Relaxed structures: GaAl5As6

In GaAl5As6, a fraction x of the As atoms was replaced by Sb. Every composition used one cell of 12 atoms with 6 of these sites, and the atoms and the lattice relaxed.

GaAl5Sb2As4 (Pmm2), relaxed in PBE (VASP):
{"group": "Pmm2", "cell": {"a": 4.17, "b": 12.524, "c": 5.887}, "sites": [["Al", "1b", 0, 0.5, 0.0258], ["Al", "2g", 0, 0.176, 0.9877], ["Al", "2h", 0.5, 0.3242, 0.4882], ["As", "2g", 0, 0.3315, 0.251], ["As", "2h", 0.5, 0.1687, 0.7509], ["Ga", "1c", 0.5, 0, 0.5225], ["Sb", "1a", 0, 0, 0.2476], ["Sb", "1d", 0.5, 0.5, 0.7485]]}

GaAl5Sb4As2 (Pm), relaxed in PBE (VASP):
{"group": "Pm", "cell": {"a": 6.051, "b": 4.288, "c": 12.875, "beta": 90.03}, "sites": [["Al", "1a", 0.0119, 0, 0.176], ["Al", "1a", 0.0121, 0, 0.4906], ["Al", "1a", 0.9769, 0, 0.8332], ["Al", "1b", 0.477, 0.5, 0.3332], ["Al", "1b", 0.5123, 0.5, 0.6762], ["As", "1a", 0.2521, 0, 0.3333], ["As", "1b", 0.7526, 0.5, 0.8334], ["Ga", "1b", 0.5103, 0.5, 0.9912], ["Sb", "1a", 0.2486, 0, 0.9987], ["Sb", "1a", 0.2489, 0, 0.668], ["Sb", "1b", 0.7485, 0.5, 0.1677], ["Sb", "1b", 0.7488, 0.5, 0.4986]]}

GaAl5Sb5As (Pmm2), relaxed in PBE (VASP):
{"group": "Pmm2", "cell": {"a": 4.348, "b": 13.059, "c": 6.131}, "sites": [["Al", "1b", 0, 0.5, 0.9723], ["Al", "2g", 0, 0.1691, 0.0051], ["Al", "2h", 0.5, 0.3452, 0.5068], ["As", "1d", 0.5, 0.5, 0.7498], ["Ga", "1c", 0.5, 0, 0.5053], ["Sb", "1a", 0, 0, 0.2522], ["Sb", "2g", 0, 0.3399, 0.2486], ["Sb", "2h", 0.5, 0.1715, 0.7496]]}

GaAl5Sb6 (Pmm2), relaxed in PBE (VASP):
{"group": "Pmm2", "cell": {"a": 4.407, "b": 13.229, "c": 6.22}, "sites": [["Al", "1b", 0, 0.5, 0], ["Al", "2g", 0, 0.1664, 0.0001], ["Al", "2h", 0.5, 0.3331, 0.4999], ["Ga", "1c", 0.5, 0, 0.5001], ["Sb", "1a", 0, 0, 0.2506], ["Sb", "1d", 0.5, 0.5, 0.7498], ["Sb", "2g", 0, 0.3333, 0.2497], ["Sb", "2h", 0.5, 0.1663, 0.75]]}
